Orthorhombic Ag6SnGe from first principles

This crystal was modelled from Cu6SnGe (Pmm2; itself made from Cu3Sn by substitution) by replacing Cu by Ag.

Method
PBE: plane-wave DFT (GPAW), gave the structure
PET-OMAD-S: machine-learned potential, relaxed for itself

Computing times, on virtual CPUs of a shared server
Method | k-points | One run
PBE (GPAW) | 9×7×8 | 3 min on 8 CPUs
PET-OMAD-S | n/a | under 1 s on 1 CPU
One run is the wall time to compute the 8-atom cell from scratch, at fixed geometry with those k-points, plus any analysis of its bands, orbitals and charges, which differs between methods.

The density of states is a broadened average over interpolated bands, and can be 20% or more from the value at the Fermi level itself.

Structure
data_Ag6SnGe
_symmetry_space_group_name_H-M 'Pmm2'
_symmetry_Int_Tables_number 25
_cell_length_a 4.831
_cell_length_b 6.045
_cell_length_c 5.111
_cell_angle_alpha 90
_cell_angle_beta 90
_cell_angle_gamma 90
loop_
_atom_site_label
_atom_site_fract_x
_atom_site_fract_y
_atom_site_fract_z
Ag1 0.5 0 0.3287
Ag2 0 0.2566 0.1692
Ag3 0.5 0.2553 0.8354
Ag4 0 0.5 0.666
Ge1 0.5 0.5 0.3222
Sn1 0 0 0.674

Properties
Property | PBE | PET-OMAD-S
Formation energy (eV/atom) | 0.028 | 0.011
Volume per atom (Å³) | 18.66 | 17.42
Density of states at E_F (states/eV per atom) | 0.28 | n/a

It has no band gap in PBE, and the states at the Fermi level are mainly Ag d and Ag p.

Stability
At 0 K, PET-OMAD-S finds it unstable against strain. In PBE it is unstable against its elements.